Triclinic CuHSe from first principles

CuHSe was built from InHSe (P-1) by replacing In by Cu.

Method
r2SCAN+D3(BJ): meta-GGA DFT (our DFT code), gave the structure
rVV10: plane-wave DFT (our DFT code), relaxed for itself

Computing times, on virtual CPUs of a shared AMD EPYC server
Method | k-points | One run
r2SCAN+D3(BJ) (our DFT code) | 11×11×4 | 1.7 min on 1 CPU
rVV10 (our DFT code) | 11×11×4 | 75 s on 1 CPU
SCAN+rVV10 (VASP) | 11×11×4 | not given
r2SCAN+D3(BJ)+SOC (our DFT code) | 11×11×4 | 88 s on 4 CPUs
HSE06+D3(BJ) (VASP) | 6×6×2 | not given
One run is the wall time to compute the 6-atom cell from scratch, at fixed geometry with those k-points, plus any analysis of its bands, orbitals and charges, which differs between methods.

The cell's proportions changed by 107% as it relaxed. The density of states is a broadened average over interpolated bands, and can be 20% or more from the value at the Fermi level itself.

Structure
The crystal is triclinic, P-1 (No. 2), with a = 3.761 Å, b = 3.761 Å, c = 8.448 Å, α = 89.2°, β = 89.6°, γ = 60.1°. Its sites are H 2i (0.080, 0.405, 0.020); Se 2i (0.333, 0.839, 0.299); Cu 2i (0.667, 0.169, 0.414).

Properties
Formation energy (eV/atom): r2SCAN+D3(BJ) gives −0.034, rVV10 gives −0.009
Volume per atom (Å³): r2SCAN+D3(BJ) gives 17.27, rVV10 gives 17.62
Density of states at E_F (states/eV per atom): r2SCAN+D3(BJ) gives 0.60, rVV10 gives 0.68
Highest phonon at Γ (cm⁻¹): r2SCAN+D3(BJ) gives 4285, rVV10 gives 4214

It has no band gap in r2SCAN+D3(BJ), and the states at the Fermi level are mainly Se p and Cu d. The hybrid HSE06+D3(BJ) in our DFT code has no result, as its dispersion term jumps near this geometry.

Stability
At 0 K, r2SCAN+D3(BJ) finds no imaginary vibration at the zone centre, though rVV10 finds it unstable, with imaginary vibration at the zone centre (down to 124i cm⁻¹).